Computed properties of YbMn2Ga2 (I4/mmm)

This crystal was derived from YbMn2Ge2 (I4/mmm) by replacing Ge by Ga.

Method
The geometry is from PBEsol (VASP, 500 eV cutoff) under symmetry constraints. Values from the machine-learned potential MACE-MPA-0 and r2SCAN (VASP) follow a separate relaxation.

Computing times, on virtual CPUs of a shared Intel Xeon server
Method | k-points | One run
PBEsol (VASP) | 9×9×9 | 3 min on 1 CPU
r2SCAN (VASP) | 9×9×9 | 1.9 min on 6 CPUs
MS-B86bl (VASP) | 9×9×9 | 3 min on 4 CPUs
MACE-MPA-0 | n/a | under 1 s on 1 CPU
One run is the wall time to compute the 5-atom cell from scratch, at fixed geometry with those k-points, plus any analysis of its bands, orbitals and charges, which differs between methods.

The formation energy's elemental references include antiferromagnetic fcc Mn. PBEsol: The 4f electrons are frozen in the core as in Yb2+, so there are no 4f levels or moments. r2SCAN: The 4f electrons are frozen in the core as in Yb2+, so there are no 4f levels or moments. PBEsol (VASP): With the Yb_2 pseudopotential, volumes can be far from those in all-electron runs with the same functional: YbO's is 5% smaller and YbF2's over 10% smaller, while YbS's is 4% larger. r2SCAN (VASP): With the Yb_2 pseudopotential, volumes can be far from those in all-electron runs with the same functional: YbO's is 5% smaller and YbF2's over 10% smaller, while YbS's is 4% larger. The density of states is a broadened average over interpolated bands, and can be 20% or more from the value at the Fermi level itself. Bulk YbMn2Ga2 was computed with parallel spins. At its relaxed geometry under PBEsol, the lower of two antiparallel starts ends about 25 meV per magnetic atom lower, so the moment, gap and stability given are not the ground state's.

Structure
data_YbMn2Ga2
_symmetry_space_group_name_H-M 'I4/mmm'
_symmetry_Int_Tables_number 139
_cell_length_a 3.873
_cell_length_b 3.873
_cell_length_c 11.134
_cell_angle_alpha 90
_cell_angle_beta 90
_cell_angle_gamma 90
loop_
_atom_site_label
_atom_site_fract_x
_atom_site_fract_y
_atom_site_fract_z
Mn1 0 0.5 0.25
Ga1 0 0 0.3854
Yb1 0 0 0

Properties
Property | PBEsol | MACE-MPA-0 | r2SCAN
Formation energy (eV/atom) | −0.173 | −0.174 | n/a
Spin moment per atom (μB) | 0.98 | n/a | 1.47
Volume per atom (Å³) | 16.70 | 18.16 | n/a
Density of states at E_F (states/eV per atom) | 0.85 | n/a | 0.66

It has no band gap in PBEsol, and the states at the Fermi level are mainly Mn d. All-electron PBEsol in the program FLEUR disagrees on the density of states at E_F, giving 1.58 states/eV per atom.

Stability
At 0 K, PBEsol finds no imaginary vibration at the zone centre, though MACE-MPA-0 finds almost no stiffness against one strain.